Relaxed structures: ScTaO4

Shear strain was applied to ScTaO4 between [110] and [001]. The strain is the decrease of the right angle between them, in hundredths of a radian. Indices refer to the conventional cell of the ordered crystal (I41/a). Only the atoms relaxed in the strained cells.

ScTaO4 (I41/a), unstable to distortion according to a learned potential, relaxed in PBE (VASP):
{"group": "I4_1/a", "origin": 2, "cell": {"a": 5.039, "c": 10.597}, "sites": [["O", "16f", 0.2036, 0.0039, 0.783], ["Sc", "4b", 0, 0.25, 0.625], ["Ta", "4a", 0, 0.25, 0.125]]}

ScTaO4 (I41/a), +1.12% shear strain between [110] and [001], relaxed in r2SCAN (VASP):
{"group": "P-1", "cell": {"a": 5.008, "b": 5.008, "c": 6.293, "alpha": 66.97, "beta": 66.97, "gamma": 90.0}, "sites": [["O", "2i", 0.0142, 0.7208, 0.5633], ["O", "2i", 0.2217, 0.9222, 0.0636], ["O", "2i", 0.2846, 0.4855, 0.936], ["O", "2i", 0.4212, 0.2142, 0.5644], ["Sc", "2i", 0.3764, 0.1264, 0.2499], ["Ta", "2i", 0.1226, 0.3733, 0.75]]}

ScTaO4 (I41/a), +1.12% shear strain between [110] and [001], relaxed in PBE (VASP):
{"group": "P-1", "cell": {"a": 5.039, "b": 5.039, "c": 6.352, "alpha": 67.04, "beta": 67.04, "gamma": 90.0}, "sites": [["O", "2i", 0.0128, 0.7202, 0.5656], ["O", "2i", 0.2214, 0.9211, 0.0658], ["O", "2i", 0.2865, 0.4865, 0.9337], ["O", "2i", 0.4199, 0.2121, 0.5666], ["Sc", "2i", 0.3767, 0.1268, 0.2499], ["Ta", "2i", 0.1224, 0.3731, 0.7499]]}

ScTaO4 (I41/a), +2.25% shear strain between [110] and [001], relaxed in r2SCAN (VASP):
{"group": "P-1", "cell": {"a": 5.008, "b": 5.008, "c": 6.26, "alpha": 67.25, "beta": 67.25, "gamma": 90.0}, "sites": [["O", "2i", 0.0139, 0.7204, 0.5628], ["O", "2i", 0.2221, 0.9229, 0.0633], ["O", "2i", 0.2842, 0.4857, 0.9359], ["O", "2i", 0.4205, 0.2135, 0.565], ["Sc", "2i", 0.3779, 0.128, 0.2497], ["Ta", "2i", 0.1201, 0.3715, 0.7501]]}

ScTaO4 (I41/a), +2.25% shear strain between [110] and [001], relaxed in PBE (VASP):
{"group": "P-1", "cell": {"a": 5.039, "b": 5.039, "c": 6.319, "alpha": 67.33, "beta": 67.33, "gamma": 90.0}, "sites": [["O", "2i", 0.0117, 0.7194, 0.5653], ["O", "2i", 0.2219, 0.9218, 0.0657], ["O", "2i", 0.2861, 0.4867, 0.9333], ["O", "2i", 0.4194, 0.211, 0.5674], ["Sc", "2i", 0.3786, 0.1288, 0.2494], ["Ta", "2i", 0.1198, 0.3712, 0.7498]]}

ScTaO4 (I41/a), +3.38% shear strain between [110] and [001], relaxed in r2SCAN (VASP):
{"group": "P-1", "cell": {"a": 5.008, "b": 5.008, "c": 6.227, "alpha": 67.54, "beta": 67.54, "gamma": 89.99}, "sites": [["O", "2i", 0.0127, 0.7196, 0.5628], ["O", "2i", 0.2224, 0.9236, 0.0633], ["O", "2i", 0.2839, 0.4861, 0.9355], ["O", "2i", 0.4203, 0.2126, 0.566], ["Sc", "2i", 0.3796, 0.1297, 0.2493], ["Ta", "2i", 0.1176, 0.3697, 0.7501]]}

ScTaO4 (I41/a), +3.38% shear strain between [110] and [001], relaxed in PBE (VASP):
{"group": "P-1", "cell": {"a": 5.039, "b": 5.039, "c": 6.285, "alpha": 67.62, "beta": 67.62, "gamma": 89.99}, "sites": [["O", "2i", 0.0101, 0.7183, 0.5653], ["O", "2i", 0.2223, 0.9224, 0.0657], ["O", "2i", 0.2857, 0.4868, 0.9328], ["O", "2i", 0.4193, 0.2101, 0.5681], ["Sc", "2i", 0.3808, 0.1311, 0.2487], ["Ta", "2i", 0.1173, 0.3694, 0.7495]]}
